Relaxed structures: MoWB4

The W and Mo atoms of MoWB4 were arranged in different patterns on the sites that they share. All patterns used one cell of 12 atoms with 4 of these sites, and the atoms and the lattice relaxed.

MoWB4 (R-3m), R-3m order with 14% unlike pairs, relaxed in r2SCAN (VASP):
{"group": "R-3m", "cell": {"a": 3.013, "c": 41.867}, "sites": [["B", "6c", 0, 0, 0.084], ["B", "6c", 0, 0, 0.1592], ["B", "6c", 0, 0, 0.3409], ["B", "6c", 0, 0, 0.416], ["Mo", "6c", 0, 0, 0.2121], ["W", "6c", 0, 0, 0.288]]}

MoWB4 (R-3m), R-3m order with 14% unlike pairs, relaxed in PBEsol (VASP):
{"group": "R-3m", "cell": {"a": 3.001, "c": 41.746}, "sites": [["B", "6c", 0, 0, 0.0841], ["B", "6c", 0, 0, 0.1591], ["B", "6c", 0, 0, 0.341], ["B", "6c", 0, 0, 0.4161], ["Mo", "6c", 0, 0, 0.212], ["W", "6c", 0, 0, 0.2879]]}

MoWB4 (R-3m), R-3m order with 14% unlike pairs, relaxed in GAM (VASP):
{"group": "R-3m", "cell": {"a": 2.985, "c": 41.287}, "sites": [["B", "6c", 0, 0, 0.0837], ["B", "6c", 0, 0, 0.1588], ["B", "6c", 0, 0, 0.3411], ["B", "6c", 0, 0, 0.4159], ["Mo", "6c", 0, 0, 0.2872], ["W", "6c", 0, 0, 0.2128]]}

MoWB4 (R3m), relaxed in r2SCAN (VASP):
{"group": "R3m", "cell": {"a": 3.013, "c": 20.934}, "sites": [["B", "3a", 0, 0, 0.1817], ["B", "3a", 0, 0, 0.3321], ["B", "3a", 0, 0, 0.668], ["B", "3a", 0, 0, 0.8183], ["Mo", "3a", 0, 0, 0.9243], ["W", "3a", 0, 0, 0.0762]]}

MoWB4 (R3m), relaxed in GAM (VASP):
{"group": "R3m", "cell": {"a": 2.985, "c": 20.645}, "sites": [["B", "3a", 0, 0, 0.1821], ["B", "3a", 0, 0, 0.3323], ["B", "3a", 0, 0, 0.668], ["B", "3a", 0, 0, 0.8175], ["Mo", "3a", 0, 0, 0.0742], ["W", "3a", 0, 0, 0.9253]]}

MoWB4 (R-3m), R-3m order with 0% unlike pairs, relaxed in r2SCAN (VASP):
{"group": "R-3m", "cell": {"a": 3.013, "c": 41.865}, "sites": [["B", "6c", 0, 0, 0.0908], ["B", "6c", 0, 0, 0.1661], ["B", "6c", 0, 0, 0.334], ["B", "6c", 0, 0, 0.4091], ["Mo", "6c", 0, 0, 0.0378], ["W", "6c", 0, 0, 0.4618]]}

MoWB4 (R-3m), R-3m order with 0% unlike pairs, relaxed in PBEsol (VASP):
{"group": "R-3m", "cell": {"a": 3.001, "c": 41.746}, "sites": [["B", "6c", 0, 0, 0.0908], ["B", "6c", 0, 0, 0.166], ["B", "6c", 0, 0, 0.334], ["B", "6c", 0, 0, 0.4089], ["Mo", "6c", 0, 0, 0.0377], ["W", "6c", 0, 0, 0.4618]]}

MoWB4 (R-3m), R-3m order with 0% unlike pairs, relaxed in GAM (VASP):
{"group": "R-3m", "cell": {"a": 2.984, "c": 41.29}, "sites": [["B", "6c", 0, 0, 0.0909], ["B", "6c", 0, 0, 0.1662], ["B", "6c", 0, 0, 0.334], ["B", "6c", 0, 0, 0.4086], ["Mo", "6c", 0, 0, 0.037], ["W", "6c", 0, 0, 0.4625]]}
